Crystal record: BeZnSnPbAs4 (I-4)

BeZnSnPbAs4 was modelled from BeZnSn2As4 (I-4) by replacing 50% of the Sn by Pb in an ordered pattern.

Method
Structure relaxed by r2SCAN in our DFT code. Relaxed separately: the hybrid HSE06 (our DFT code) and PBEsol (our DFT code).

Computing times, on virtual CPUs of a shared Intel Xeon server
Method | k-points | One run
r2SCAN (our DFT code) | 9×9×9 | 5 min on 4 CPUs
PBEsol (our DFT code) | 9×9×9 | 5.5 min on 1 CPU
revTPSS (VASP) | 9×9×9 | not given
HSE06 (our DFT code) | 9×9×9 | 2.1 min on 16 CPUs
HSE12 (our DFT code) | 3×3×3 | 3.3 min on 1 CPU
One run is the wall time to compute the 8-atom cell from scratch, at fixed geometry with those k-points, plus any analysis of its bands, orbitals and charges, which differs between methods. Semilocal runs correct the energies, forces and stresses of HSE12 (our DFT code) for a coarse k-mesh, and a single run's time leaves them out.

Spin-orbit coupling is left out of the properties listed below, though the crystal holds Pb.

Properties
Band gap (eV): r2SCAN gives 0.09, HSE06 gives 0.43, PBEsol gives 0.00
Formation energy (eV/atom): r2SCAN gives −0.192, HSE06 gives −0.180, PBEsol gives −0.072
Volume per atom (Å³): r2SCAN gives 24.31, HSE06 gives 24.30, PBEsol gives 23.96
Harmonic-mean hole mass (m_e): HSE06 gives 0.09

The r2SCAN gap is so narrow that the bands may be crossed or inverted. The hybrid HSE12 in our DFT code disagrees on the band gap, giving 0.68 eV.

Stability
At 0 K, r2SCAN finds no imaginary vibration at the zone centre.

Structure
The crystal is tetragonal (I-4). Its primitive cell in JSON:
{"lattice_angstrom": [[-2.8889, 2.8889, 5.8248], [2.8889, -2.8889, 5.8248], [2.8889, 2.8889, -5.8248]], "species": ["Be", "Zn", "As", "As", "As", "As", "Pb", "Sn"], "fractional": [[0.0, 0.0, 0.0], [0.25, 0.75, 0.5], [0.918, 0.3512, 0.024], [0.6488, 0.6729, 0.5668], [0.3271, 0.894, 0.976], [0.106, 0.082, 0.4332], [0.5, 0.5, 0.0], [0.75, 0.25, 0.5]]}

Be has 4 As at 2.28 Å; Zn has 4 As at 2.46 Å; Sn has 4 As at 2.62 Å.